Relaxed structures: La2Zr2O7

In La2Zr2O7, one O atom in 28 (next to 4 La) was replaced by P, S or Se. All runs used one cell of 44 atoms, in which the atoms and the lattice relaxed.

La2Zr2O7 (Fd-3m), relaxed in r2SCAN (VASP):
{"group": "Fd-3m", "origin": 2, "cell": {"a": 10.812}, "sites": [["La", "16d", 0, 0, 0.5], ["O", "8b", 0.125, 0.125, 0.625], ["O", "48f", 0.0818, 0.375, 0.375], ["Zr", "16c", 0, 0, 0]]}

P substituting for O (next to 4 La) in La2Zr2O7 (Fd-3m), 1 in 28, spin-polarized, relaxed in r2SCAN (VASP):
44
Lattice="5.4786 0.0774 5.4524 5.4876 -0.0119 -5.4614 0.0657 11.0572 0.0896" pbc="T T T"
O 5.496 0.008 -3.212
O 5.962 2.763 -2.708
O 4.699 8.418 -2.518
O 5.556 5.535 -2.313
La 4.177 1.485 -1.403
Zr 4.09 6.825 -1.373
Zr 9.675 1.542 -1.251
Zr 6.896 4.208 -1.349
La 6.407 9.484 -1.167
Zr 1.516 9.638 -1.175
La 9.745 7.215 -1.066
O 2.595 8.004 -0.5
O 8.305 2.905 -0.391
O 7.776 5.635 -0.05
O 5.526 0.158 0.006
O 0.082 2.405 0.025
O 5.584 3.212 -0.028
O 3.341 5.359 -0.048
O 5.494 7.637 -0.014
O 8.776 0.228 0.081
O 10.917 8.937 0.065
O 2.361 10.981 0.221
O 2.844 2.676 0.397
O 8.192 8.422 0.536
La 7.052 1.486 1.247
La 1.623 6.354 1.24
Zr 4.22 4.02 1.332
La 9.587 4.26 1.345
Zr 1.394 1.434 1.391
Zr 6.832 6.956 1.426
Zr 9.593 9.818 1.452
La 4.315 10.291 1.78
O 5.538 5.489 2.168
O 2.727 4.728 2.609
P 2.633 8.401 2.554
O 2.892 0.91 2.718
O 5.17 2.774 2.723
O 8.28 2.859 2.676
O 8.252 5.988 2.692
O 6.096 8.399 2.801
O 8.235 10.717 2.843
O 5.482 0.084 3.453
La 6.795 4.142 3.94
O 5.463 5.534 5.345

P substituting for O (next to 4 La) in La2Zr2O7 (Fd-3m), 1 in 28, spin-polarized, relaxed in PBEsol (VASP):
44
Lattice="5.4356 0.079 5.411 5.4502 -0.0111 -5.4256 0.0679 10.9941 0.0901" pbc="T T T"
O 5.456 0.017 -3.194
O 5.901 2.754 -2.697
O 4.648 8.39 -2.479
O 5.526 5.513 -2.305
La 4.144 1.461 -1.408
Zr 4.065 6.784 -1.356
Zr 6.842 4.182 -1.336
Zr 9.609 1.547 -1.238
La 6.381 9.418 -1.158
Zr 1.508 9.581 -1.154
La 9.658 7.196 -1.056
O 2.571 7.944 -0.455
O 8.244 2.895 -0.368
O 7.735 5.611 -0.058
O 5.488 0.14 -0.007
O 0.081 2.429 0.026
O 5.544 3.157 -0.039
O 3.323 5.319 -0.046
O 5.463 7.588 -0.016
O 8.692 0.231 0.067
O 10.83 8.9 0.063
O 2.366 10.921 0.227
O 2.818 2.661 0.356
O 8.129 8.379 0.516
La 6.995 1.486 1.23
La 1.617 6.291 1.239
Zr 4.195 3.975 1.315
La 9.525 4.237 1.327
Zr 1.381 1.435 1.372
Zr 6.788 6.912 1.419
Zr 9.52 9.778 1.442
La 4.287 10.25 1.776
O 5.503 5.442 2.136
P 2.592 8.371 2.486
O 8.222 2.847 2.646
O 2.706 4.666 2.589
O 2.882 0.939 2.687
O 5.163 2.744 2.696
O 8.193 5.94 2.677
O 6.054 8.352 2.789
O 8.166 10.684 2.822
O 5.43 0.077 3.456
La 6.755 4.124 3.908
O 5.418 5.517 5.293

S substituting for O (next to 4 La) in La2Zr2O7 (Fd-3m), 1 in 28, relaxed in r2SCAN (VASP):
44
Lattice="5.47 0.0228 5.4788 5.466 -0.0565 -5.4748 -0.0337 11.0025 0.0793" pbc="T T T"
La 6.336 6.988 -4.163
La 4.089 4.011 -4.069
Zr 4.021 9.671 -3.947
O 5.498 -0.033 -3.109
O 4.697 8.109 -2.796
O 2.75 2.713 -2.669
O 5.906 2.716 -2.706
O 8.156 0.717 -2.571
S 8.054 8.188 -2.593
O 2.693 10.587 -2.577
O 5.453 5.465 -2.246
La 4.135 1.36 -1.366
Zr 6.825 4.076 -1.352
Zr 4.019 6.774 -1.355
La 1.512 4.052 -1.216
La 7.048 10.039 -1.084
O 2.638 8.175 -0.498
O 8.265 2.827 -0.386
O 7.714 5.562 -0.067
O 5.508 3.143 0.027
O 3.239 5.345 -0.041
O 5.357 7.682 0.026
O 5.467 0.083 0.093
O 8.761 0.127 0.092
O 0.059 2.317 0.068
O 10.855 8.834 0.119
O 2.203 10.909 0.175
O 2.78 2.66 0.457
O 7.985 8.508 0.723
La 4.116 9.425 1.068
Zr 4.132 4.044 1.322
Zr 6.859 6.901 1.342
Zr 1.387 1.335 1.403
La 6.737 1.426 1.568
O 5.43 5.491 2.118
O 8.144 5.906 2.738
O 5.091 2.793 2.787
O 2.82 4.753 2.782
O 5.945 8.201 2.801
O 5.487 0.097 3.322
La 4.179 6.43 3.865
Zr 4.163 1.529 4.179
Zr 6.719 9.628 4.152
O 5.458 5.4 5.478

S substituting for O (next to 4 La) in La2Zr2O7 (Fd-3m), 1 in 28, relaxed in PBEsol (VASP):
44
Lattice="5.4348 0.0236 5.4452 5.4269 -0.0619 -5.4372 -0.0383 10.9428 0.0855" pbc="T T T"
La 6.272 6.968 -4.147
Zr 6.803 1.264 -4.042
La 4.07 3.988 -4.029
Zr 3.983 9.629 -3.909
O 5.467 -0.04 -3.064
O 4.645 8.054 -2.784
O 5.848 2.698 -2.685
O 2.737 2.693 -2.645
S 7.978 8.127 -2.557
O 8.097 0.731 -2.54
O 2.667 10.55 -2.545
O 5.417 5.432 -2.238
La 4.112 1.348 -1.345
Zr 6.777 4.047 -1.334
Zr 3.985 6.724 -1.345
La 1.503 4.022 -1.204
La 7.005 9.997 -1.07
O 2.602 8.117 -0.475
O 8.212 2.817 -0.352
O 7.666 5.542 -0.08
O 5.477 3.085 0.03
O 3.212 5.301 -0.039
O 5.312 7.638 0.025
O 5.431 0.067 0.105
O 8.698 0.141 0.102
O 0.063 2.33 0.077
O 10.771 8.806 0.132
O 2.192 10.837 0.192
O 2.764 2.633 0.435
O 7.909 8.488 0.726
La 4.08 9.353 1.067
Zr 4.111 4.004 1.307
Zr 6.811 6.865 1.331
La 6.703 1.411 1.564
O 5.387 5.461 2.082
O 8.082 5.854 2.721
O 5.089 2.787 2.778
O 2.815 4.691 2.773
O 5.885 8.148 2.791
O 5.448 0.104 3.306
La 4.146 6.374 3.821
Zr 6.669 9.58 4.13
Zr 4.142 1.54 4.161
O 5.422 5.379 5.44

Se substituting for O (next to 4 La) in La2Zr2O7 (Fd-3m), 1 in 28, relaxed in r2SCAN (VASP):
44
Lattice="5.4874 0.0858 5.4703 5.5019 0.0241 -5.4848 0.1101 11.0614 0.0619" pbc="T T T"
O 5.537 2.422 -5.387
Zr 4.353 9.659 -3.991
La 6.694 6.404 -3.822
O 5.751 11 -3.133
O 4.873 7.963 -2.953
Se 8.131 8.449 -2.883
O 8.112 4.764 -2.762
O 2.922 10.671 -2.733
O 8.264 0.927 -2.599
O 5.936 2.673 -2.623
O 5.432 5.367 -2.137
La 4.127 1.487 -1.364
Zr 4.083 6.832 -1.408
Zr 6.834 4.035 -1.271
La 1.427 4.147 -1.281
La 7.361 10.331 -1.132
O 2.985 8.446 -0.776
O 8.237 2.798 -0.323
O 2.301 0.027 0.004
O 9.034 0.12 -0.016
O 5.544 0.21 0.028
O 7.683 5.503 0.045
O 10.912 5.548 -0.011
O 5.509 7.662 -0.043
O 5.467 3.259 0.107
O 3.146 5.553 0.066
O 2.768 2.789 0.465
O 8.299 8.488 0.545
La 4.384 9.516 0.851
La 9.428 4.204 1.279
Zr 6.979 7.011 1.287
Zr 1.422 1.423 1.396
Zr 4.14 4.264 1.422
La 6.726 1.562 1.569
O 5.423 5.719 2.25
O 6.132 8.473 2.668
O 8.213 2.889 2.784
O 5.107 2.958 2.829
O 8.183 6.006 2.752
O 5.611 0.28 3.292
La 4.611 7.23 4.145
Zr 7.014 9.877 4.088
Zr 4.251 1.575 4.185
O 5.619 8.96 5.406

Se substituting for O (next to 4 La) in La2Zr2O7 (Fd-3m), 1 in 28, relaxed in PBEsol (VASP):
44
Lattice="5.4458 0.0919 5.4272 5.4688 0.0247 -5.4502 0.1167 11.0009 0.0673" pbc="T T T"
O 5.503 2.449 -5.348
Zr 4.342 9.604 -3.958
La 6.66 6.354 -3.789
O 5.745 10.928 -3.108
O 4.853 7.895 -2.948
Se 8.061 8.429 -2.892
O 8.056 4.715 -2.746
O 2.913 10.631 -2.723
O 8.2 0.968 -2.573
O 5.864 2.656 -2.608
O 5.399 5.326 -2.12
Zr 4.062 6.785 -1.399
La 4.08 1.49 -1.325
Zr 6.788 3.994 -1.259
La 1.403 4.14 -1.283
La 7.333 10.303 -1.132
O 2.994 8.415 -0.785
O 8.177 2.772 -0.291
O 2.295 0.035 0.002
O 9.006 0.116 -0.035
O 5.511 0.208 0.025
O 7.631 5.463 0.042
O 10.829 5.541 -0.016
O 5.477 7.594 -0.044
O 5.421 3.218 0.107
O 3.108 5.533 0.076
O 2.749 2.778 0.445
O 8.253 8.446 0.52
La 4.387 9.446 0.838
La 9.373 4.182 1.279
Zr 6.942 6.968 1.279
Zr 1.401 1.423 1.383
Zr 4.113 4.246 1.408
La 6.686 1.561 1.557
O 5.384 5.697 2.252
O 6.08 8.439 2.637
O 8.127 5.953 2.729
O 8.149 2.885 2.768
O 5.093 2.955 2.807
O 5.569 0.292 3.259
La 4.566 7.22 4.121
Zr 6.975 9.838 4.056
Zr 4.229 1.587 4.157
O 5.593 8.916 5.365
